Relaxed structures: Ti2Pt2GeSi

A uniaxial stress strained Ti2Pt2GeSi along [010]. Positive strain is tensile. Indices refer to the conventional cell of the ordered crystal (Pmn21). The atoms and the rest of the lattice relaxed, so that the only stress is the imposed one.

Ti2Pt2GeSi (Pmn21), -1% uniaxial strain along [010], relaxed in r2SCAN (VASP):
{"group": "Pmn2_1", "cell": {"a": 3.85, "b": 6.335, "c": 7.444}, "sites": [["Ge", "2a", 0, 0.9997, 0.8777], ["Pt", "2a", 0, 0.4075, 0.9343], ["Pt", "2a", 0, 0.8866, 0.5649], ["Si", "2a", 0, 0.5035, 0.6227], ["Ti", "2a", 0, 0.2821, 0.3219], ["Ti", "2a", 0, 0.7763, 0.1784]]}

Ti2Pt2GeSi (Pmn21), -1% uniaxial strain along [010], relaxed in PBEsol (VASP):
{"group": "Pmn2_1", "cell": {"a": 3.837, "b": 6.274, "c": 7.417}, "sites": [["Ge", "2a", 0, 0.9981, 0.8773], ["Pt", "2a", 0, 0.4074, 0.9359], ["Pt", "2a", 0, 0.8871, 0.5634], ["Si", "2a", 0, 0.5015, 0.6231], ["Ti", "2a", 0, 0.2827, 0.3205], ["Ti", "2a", 0, 0.7781, 0.1797]]}

Ti2Pt2GeSi (Pmn21), -0.5% uniaxial strain along [010], relaxed in r2SCAN (VASP):
{"group": "Pmn2_1", "cell": {"a": 3.842, "b": 6.367, "c": 7.437}, "sites": [["Ge", "2a", 0, 0.9999, 0.8775], ["Pt", "2a", 0, 0.4075, 0.9345], ["Pt", "2a", 0, 0.886, 0.5648], ["Si", "2a", 0, 0.5037, 0.6229], ["Ti", "2a", 0, 0.282, 0.3223], ["Ti", "2a", 0, 0.7761, 0.178]]}

Ti2Pt2GeSi (Pmn21), -0.5% uniaxial strain along [010], relaxed in PBEsol (VASP):
{"group": "Pmn2_1", "cell": {"a": 3.829, "b": 6.305, "c": 7.41}, "sites": [["Ge", "2a", 0, 0.9984, 0.8771], ["Pt", "2a", 0, 0.4073, 0.936], ["Pt", "2a", 0, 0.8865, 0.5633], ["Si", "2a", 0, 0.5018, 0.6233], ["Ti", "2a", 0, 0.2826, 0.3209], ["Ti", "2a", 0, 0.7778, 0.1793]]}

Ti2Pt2GeSi (Pmn21), +0.5% uniaxial strain along [010], relaxed in r2SCAN (VASP):
{"group": "Pmn2_1", "cell": {"a": 3.827, "b": 6.431, "c": 7.422}, "sites": [["Ge", "2a", 0, 0.0002, 0.8771], ["Pt", "2a", 0, 0.4075, 0.9348], ["Pt", "2a", 0, 0.8848, 0.5645], ["Si", "2a", 0, 0.5041, 0.6232], ["Ti", "2a", 0, 0.2817, 0.323], ["Ti", "2a", 0, 0.7756, 0.1774]]}

Ti2Pt2GeSi (Pmn21), +0.5% uniaxial strain along [010], relaxed in PBEsol (VASP):
{"group": "Pmn2_1", "cell": {"a": 3.813, "b": 6.369, "c": 7.397}, "sites": [["Ge", "2a", 0, 0.9989, 0.8768], ["Pt", "2a", 0, 0.4072, 0.9363], ["Pt", "2a", 0, 0.8853, 0.5631], ["Si", "2a", 0, 0.5023, 0.6236], ["Ti", "2a", 0, 0.2823, 0.3217], ["Ti", "2a", 0, 0.7773, 0.1786]]}

Ti2Pt2GeSi (Pmn21), +1% uniaxial strain along [010], relaxed in r2SCAN (VASP):
{"group": "Pmn2_1", "cell": {"a": 3.82, "b": 6.463, "c": 7.415}, "sites": [["Ge", "2a", 0, 0.0002, 0.877], ["Pt", "2a", 0, 0.4075, 0.9349], ["Pt", "2a", 0, 0.8842, 0.5643], ["Si", "2a", 0, 0.5043, 0.6233], ["Ti", "2a", 0, 0.2816, 0.3233], ["Ti", "2a", 0, 0.7753, 0.1772]]}

Ti2Pt2GeSi (Pmn21), +1% uniaxial strain along [010], relaxed in PBEsol (VASP):
{"group": "Pmn2_1", "cell": {"a": 3.806, "b": 6.4, "c": 7.39}, "sites": [["Ge", "2a", 0, 0.999, 0.8766], ["Pt", "2a", 0, 0.4071, 0.9364], ["Pt", "2a", 0, 0.8847, 0.563], ["Si", "2a", 0, 0.5024, 0.6237], ["Ti", "2a", 0, 0.2822, 0.3221], ["Ti", "2a", 0, 0.7771, 0.1783]]}

Ti2Pt2GeSi (Pmn21), +1% uniaxial strain along [010], other dimensions held, relaxed in r2SCAN (VASP):
{"group": "Pmn2_1", "cell": {"a": 3.835, "b": 6.463, "c": 7.428}, "sites": [["Ge", "2a", 0, 0.0003, 0.8772], ["Pt", "2a", 0, 0.4076, 0.9348], ["Pt", "2a", 0, 0.8843, 0.5643], ["Si", "2a", 0, 0.5044, 0.6231], ["Ti", "2a", 0, 0.2816, 0.3231], ["Ti", "2a", 0, 0.7751, 0.1774]]}

Ti2Pt2GeSi (Pmn21), +1% uniaxial strain along [010], other dimensions held, relaxed in PBEsol (VASP):
{"group": "Pmn2_1", "cell": {"a": 3.821, "b": 6.4, "c": 7.404}, "sites": [["Ge", "2a", 0, 0.9991, 0.8768], ["Pt", "2a", 0, 0.4072, 0.9363], ["Pt", "2a", 0, 0.8848, 0.563], ["Si", "2a", 0, 0.5026, 0.6235], ["Ti", "2a", 0, 0.2821, 0.3218], ["Ti", "2a", 0, 0.777, 0.1785]]}
